Relaxed structures: Bi2Sb2SSeTe4

A uniaxial stress strained Bi2Sb2SSeTe4 along [001]. Positive strain is tensile. Indices refer to the conventional cell of the ordered crystal (Cm). The atoms and the rest of the lattice relaxed, so that the only stress is the imposed one.

Bi2Sb2SSeTe4 (Cm), relaxed in r2SCAN+D3(BJ) (our DFT code):
{"group": "Cm", "cell": {"a": 20.246, "b": 4.236, "c": 7.34, "beta": 97.21}, "sites": [["Bi", "2a", 0.1053, 0.5, 0.2053], ["Bi", "2a", 0.3986, 0, 0.7984], ["S", "2a", 0.1703, 0, 0.4093], ["Sb", "2a", 0.1064, 0, 0.6924], ["Sb", "2a", 0.4029, 0.5, 0.3009], ["Se", "2a", 0.1779, 0.5, 0.8795], ["Te", "2a", 0.0041, 0.5, 0.5015], ["Te", "2a", 0.0061, 0, 0.0051], ["Te", "2a", 0.3135, 0.5, 0.5926], ["Te", "2a", 0.3148, 0, 0.115]]}

Bi2Sb2SSeTe4 (Cm), relaxed in rVV10 (our DFT code):
{"group": "Cm", "cell": {"a": 20.067, "b": 4.338, "c": 7.502, "beta": 97.47}, "sites": [["Bi", "2a", 0.1081, 0.5, 0.2054], ["Bi", "2a", 0.3961, 0, 0.7965], ["S", "2a", 0.1753, 0, 0.4087], ["Sb", "2a", 0.109, 0, 0.6927], ["Sb", "2a", 0.3988, 0.5, 0.2989], ["Se", "2a", 0.1836, 0.5, 0.8853], ["Te", "2a", 0.0048, 0.5, 0.5031], ["Te", "2a", 0.0067, 0, 0.0053], ["Te", "2a", 0.3083, 0.5, 0.5925], ["Te", "2a", 0.3095, 0, 0.1117]]}

Bi2Sb2SSeTe4 (Cm), relaxed in optPBE-vdW (VASP):
{"group": "Cm", "cell": {"a": 20.529, "b": 4.315, "c": 7.466, "beta": 97.31}, "sites": [["Bi", "2a", 0.1018, 0.5, 0.2024], ["Bi", "2a", 0.3946, 0, 0.7946], ["S", "2a", 0.3293, 0.5, 0.5921], ["Sb", "2a", 0.0973, 0, 0.6999], ["Sb", "2a", 0.3933, 0.5, 0.3072], ["Se", "2a", 0.3213, 0, 0.1173], ["Te", "2a", 0.1855, 0.5, 0.8864], ["Te", "2a", 0.1871, 0, 0.4073], ["Te", "2a", 0.494, 0.5, 0.9951], ["Te", "2a", 0.4959, 0, 0.4977]]}

Bi2Sb2SSeTe4 (Cm), -2% uniaxial strain along [001], relaxed in r2SCAN+D3(BJ) (our DFT code):
{"group": "Cm", "cell": {"a": 20.423, "b": 4.262, "c": 7.194, "beta": 97.79}, "sites": [["Bi", "2a", 0.1011, 0.5, 0.2017], ["Bi", "2a", 0.3948, 0, 0.7966], ["S", "2a", 0.3297, 0.5, 0.5912], ["Sb", "2a", 0.0971, 0, 0.6987], ["Sb", "2a", 0.394, 0.5, 0.3081], ["Se", "2a", 0.322, 0, 0.1184], ["Te", "2a", 0.1849, 0.5, 0.885], ["Te", "2a", 0.1865, 0, 0.4073], ["Te", "2a", 0.4942, 0.5, 0.9955], ["Te", "2a", 0.4957, 0, 0.4975]]}

Bi2Sb2SSeTe4 (Cm), -2% uniaxial strain along [001], relaxed in rVV10 (our DFT code):
{"group": "Cm", "cell": {"a": 20.262, "b": 4.363, "c": 7.352, "beta": 97.99}, "sites": [["Bi", "2a", 0.1077, 0.5, 0.2041], ["Bi", "2a", 0.3963, 0, 0.7967], ["S", "2a", 0.175, 0, 0.4079], ["Sb", "2a", 0.1087, 0, 0.6925], ["Sb", "2a", 0.3992, 0.5, 0.2994], ["Se", "2a", 0.1834, 0.5, 0.8866], ["Te", "2a", 0.0048, 0.5, 0.5038], ["Te", "2a", 0.0064, 0, 0.0044], ["Te", "2a", 0.3086, 0.5, 0.5922], ["Te", "2a", 0.3099, 0, 0.1123]]}

Bi2Sb2SSeTe4 (Cm), -2% uniaxial strain along [001], relaxed in optPBE-vdW (VASP):
{"group": "Cm", "cell": {"a": 20.731, "b": 4.339, "c": 7.316, "beta": 97.88}, "sites": [["Bi", "2a", 0.105, 0.5, 0.2038], ["Bi", "2a", 0.3984, 0, 0.7975], ["S", "2a", 0.1705, 0, 0.4075], ["Sb", "2a", 0.1065, 0, 0.6925], ["Sb", "2a", 0.4029, 0.5, 0.3006], ["Se", "2a", 0.1787, 0.5, 0.8845], ["Te", "2a", 0.0043, 0.5, 0.5031], ["Te", "2a", 0.0057, 0, 0.0043], ["Te", "2a", 0.3131, 0.5, 0.5924], ["Te", "2a", 0.3149, 0, 0.1137]]}

Bi2Sb2SSeTe4 (Cm), -1% uniaxial strain along [001], relaxed in r2SCAN+D3(BJ) (our DFT code):
{"group": "Cm", "cell": {"a": 20.335, "b": 4.249, "c": 7.267, "beta": 97.48}, "sites": [["Bi", "2a", 0.1013, 0.5, 0.2016], ["Bi", "2a", 0.3947, 0, 0.7958], ["S", "2a", 0.3297, 0.5, 0.591], ["Sb", "2a", 0.0971, 0, 0.6989], ["Sb", "2a", 0.3938, 0.5, 0.308], ["Se", "2a", 0.3221, 0, 0.1195], ["Te", "2a", 0.1851, 0.5, 0.8848], ["Te", "2a", 0.1865, 0, 0.4073], ["Te", "2a", 0.494, 0.5, 0.9951], ["Te", "2a", 0.4958, 0, 0.498]]}

Bi2Sb2SSeTe4 (Cm), -1% uniaxial strain along [001], relaxed in rVV10 (our DFT code):
{"group": "Cm", "cell": {"a": 20.171, "b": 4.35, "c": 7.427, "beta": 97.71}, "sites": [["Bi", "2a", 0.1037, 0.5, 0.2032], ["Bi", "2a", 0.3921, 0, 0.7951], ["S", "2a", 0.3249, 0.5, 0.5919], ["Sb", "2a", 0.101, 0, 0.7008], ["Sb", "2a", 0.3913, 0.5, 0.3073], ["Se", "2a", 0.3166, 0, 0.1142], ["Te", "2a", 0.1903, 0.5, 0.888], ["Te", "2a", 0.1914, 0, 0.4075], ["Te", "2a", 0.4934, 0.5, 0.9953], ["Te", "2a", 0.4953, 0, 0.4967]]}

Bi2Sb2SSeTe4 (Cm), -1% uniaxial strain along [001], relaxed in optPBE-vdW (VASP):
{"group": "Cm", "cell": {"a": 20.632, "b": 4.327, "c": 7.391, "beta": 97.58}, "sites": [["Bi", "2a", 0.1053, 0.5, 0.2045], ["Bi", "2a", 0.3985, 0, 0.7976], ["S", "2a", 0.1706, 0, 0.4076], ["Sb", "2a", 0.1065, 0, 0.6926], ["Sb", "2a", 0.4026, 0.5, 0.3003], ["Se", "2a", 0.1787, 0.5, 0.8836], ["Te", "2a", 0.0042, 0.5, 0.5027], ["Te", "2a", 0.0059, 0, 0.0047], ["Te", "2a", 0.3131, 0.5, 0.5927], ["Te", "2a", 0.3147, 0, 0.1137]]}

Bi2Sb2SSeTe4 (Cm), +1% uniaxial strain along [001], relaxed in r2SCAN+D3(BJ) (our DFT code):
{"group": "Cm", "cell": {"a": 20.15, "b": 4.226, "c": 7.413, "beta": 96.98}, "sites": [["Bi", "2a", 0.1016, 0.5, 0.2015], ["Bi", "2a", 0.3947, 0, 0.7933], ["S", "2a", 0.3297, 0.5, 0.5902], ["Sb", "2a", 0.097, 0, 0.6995], ["Sb", "2a", 0.3933, 0.5, 0.3072], ["Se", "2a", 0.3221, 0, 0.1218], ["Te", "2a", 0.1854, 0.5, 0.8852], ["Te", "2a", 0.1865, 0, 0.4077], ["Te", "2a", 0.4937, 0.5, 0.9944], ["Te", "2a", 0.496, 0, 0.4991]]}

Bi2Sb2SSeTe4 (Cm), +1% uniaxial strain along [001], relaxed in rVV10 (our DFT code):
{"group": "Cm", "cell": {"a": 19.978, "b": 4.327, "c": 7.577, "beta": 97.23}, "sites": [["Bi", "2a", 0.1038, 0.5, 0.2033], ["Bi", "2a", 0.3917, 0, 0.7935], ["S", "2a", 0.3248, 0.5, 0.5911], ["Sb", "2a", 0.1013, 0, 0.7013], ["Sb", "2a", 0.3911, 0.5, 0.307], ["Se", "2a", 0.3167, 0, 0.1156], ["Te", "2a", 0.1906, 0.5, 0.8887], ["Te", "2a", 0.1915, 0, 0.4074], ["Te", "2a", 0.4931, 0.5, 0.9945], ["Te", "2a", 0.4954, 0, 0.4976]]}

Bi2Sb2SSeTe4 (Cm), +1% uniaxial strain along [001], relaxed in optPBE-vdW (VASP):
{"group": "Cm", "cell": {"a": 20.432, "b": 4.304, "c": 7.539, "beta": 97.05}, "sites": [["Bi", "2a", 0.1019, 0.5, 0.2021], ["Bi", "2a", 0.3945, 0, 0.7937], ["S", "2a", 0.3292, 0.5, 0.5919], ["Sb", "2a", 0.0975, 0, 0.7002], ["Sb", "2a", 0.3931, 0.5, 0.3071], ["Se", "2a", 0.3213, 0, 0.1184], ["Te", "2a", 0.1857, 0.5, 0.8866], ["Te", "2a", 0.187, 0, 0.4071], ["Te", "2a", 0.4938, 0.5, 0.9945], ["Te", "2a", 0.496, 0, 0.4984]]}

Bi2Sb2SSeTe4 (Cm), +2% uniaxial strain along [001], relaxed in r2SCAN+D3(BJ) (our DFT code):
{"group": "Cm", "cell": {"a": 20.058, "b": 4.217, "c": 7.487, "beta": 96.77}, "sites": [["Bi", "2a", 0.1019, 0.5, 0.2012], ["Bi", "2a", 0.3947, 0, 0.7916], ["S", "2a", 0.3296, 0.5, 0.5895], ["Sb", "2a", 0.0969, 0, 0.6999], ["Sb", "2a", 0.393, 0.5, 0.3068], ["Se", "2a", 0.3221, 0, 0.1234], ["Te", "2a", 0.1856, 0.5, 0.8857], ["Te", "2a", 0.1864, 0, 0.4079], ["Te", "2a", 0.4936, 0.5, 0.9939], ["Te", "2a", 0.4962, 0, 0.5001]]}

Bi2Sb2SSeTe4 (Cm), +2% uniaxial strain along [001], relaxed in rVV10 (our DFT code):
{"group": "Cm", "cell": {"a": 19.881, "b": 4.316, "c": 7.651, "beta": 97.02}, "sites": [["Bi", "2a", 0.1039, 0.5, 0.2031], ["Bi", "2a", 0.3916, 0, 0.7923], ["S", "2a", 0.3247, 0.5, 0.5907], ["Sb", "2a", 0.1014, 0, 0.7015], ["Sb", "2a", 0.3909, 0.5, 0.3066], ["Se", "2a", 0.3167, 0, 0.1166], ["Te", "2a", 0.1908, 0.5, 0.8891], ["Te", "2a", 0.1915, 0, 0.4075], ["Te", "2a", 0.4929, 0.5, 0.9942], ["Te", "2a", 0.4956, 0, 0.4984]]}

Bi2Sb2SSeTe4 (Cm), +2% uniaxial strain along [001], relaxed in optPBE-vdW (VASP):
{"group": "Cm", "cell": {"a": 20.329, "b": 4.294, "c": 7.614, "beta": 96.84}, "sites": [["Bi", "2a", 0.1021, 0.5, 0.2018], ["Bi", "2a", 0.3944, 0, 0.7922], ["S", "2a", 0.3291, 0.5, 0.5915], ["Sb", "2a", 0.0975, 0, 0.7005], ["Sb", "2a", 0.3928, 0.5, 0.3068], ["Se", "2a", 0.3212, 0, 0.1197], ["Te", "2a", 0.186, 0.5, 0.887], ["Te", "2a", 0.1871, 0, 0.4071], ["Te", "2a", 0.4936, 0.5, 0.9941], ["Te", "2a", 0.4961, 0, 0.4992]]}

Bi2Sb2SSeTe4 (Cm), +2% uniaxial strain along [001], other dimensions held, relaxed in r2SCAN+D3(BJ) (our DFT code) (doubtful: two programs disagree under rVV10):
{"group": "Cm", "cell": {"a": 20.255, "b": 4.237, "c": 7.487, "beta": 97.36}, "sites": [["Bi", "2a", 0.1041, 0.5, 0.21], ["Bi", "2a", 0.3984, 0, 0.7965], ["S", "2a", 0.1689, 0, 0.414], ["Sb", "2a", 0.1068, 0, 0.6945], ["Sb", "2a", 0.4042, 0.5, 0.2982], ["Se", "2a", 0.1767, 0.5, 0.8795], ["Te", "2a", 0.0038, 0.5, 0.5002], ["Te", "2a", 0.0062, 0, 0.0071], ["Te", "2a", 0.3149, 0.5, 0.5889], ["Te", "2a", 0.3161, 0, 0.111]]}

Bi2Sb2SSeTe4 (Cm), +2% uniaxial strain along [001], other dimensions held, relaxed in rVV10 (our DFT code) (doubtful: two programs disagree under rVV10):
{"group": "Cm", "cell": {"a": 20.091, "b": 4.338, "c": 7.652, "beta": 97.62}, "sites": [["Bi", "2a", 0.1037, 0.5, 0.2052], ["Bi", "2a", 0.3926, 0, 0.7918], ["S", "2a", 0.3262, 0.5, 0.5873], ["Sb", "2a", 0.1003, 0, 0.703], ["Sb", "2a", 0.3909, 0.5, 0.3061], ["Se", "2a", 0.3178, 0, 0.1143], ["Te", "2a", 0.1892, 0.5, 0.8916], ["Te", "2a", 0.1904, 0, 0.41], ["Te", "2a", 0.4933, 0.5, 0.9928], ["Te", "2a", 0.4957, 0, 0.498]]}

Bi2Sb2SSeTe4 (Cm), +2% uniaxial strain along [001], other dimensions held, relaxed in optPBE-vdW (VASP):
{"group": "Cm", "cell": {"a": 20.536, "b": 4.315, "c": 7.615, "beta": 97.47}, "sites": [["Bi", "2a", 0.1017, 0.5, 0.2041], ["Bi", "2a", 0.3955, 0, 0.7908], ["S", "2a", 0.3307, 0.5, 0.5877], ["Sb", "2a", 0.0963, 0, 0.7024], ["Sb", "2a", 0.3931, 0.5, 0.3056], ["Se", "2a", 0.3226, 0, 0.1167], ["Te", "2a", 0.1843, 0.5, 0.8902], ["Te", "2a", 0.1857, 0, 0.4105], ["Te", "2a", 0.4939, 0.5, 0.9931], ["Te", "2a", 0.4962, 0, 0.499]]}
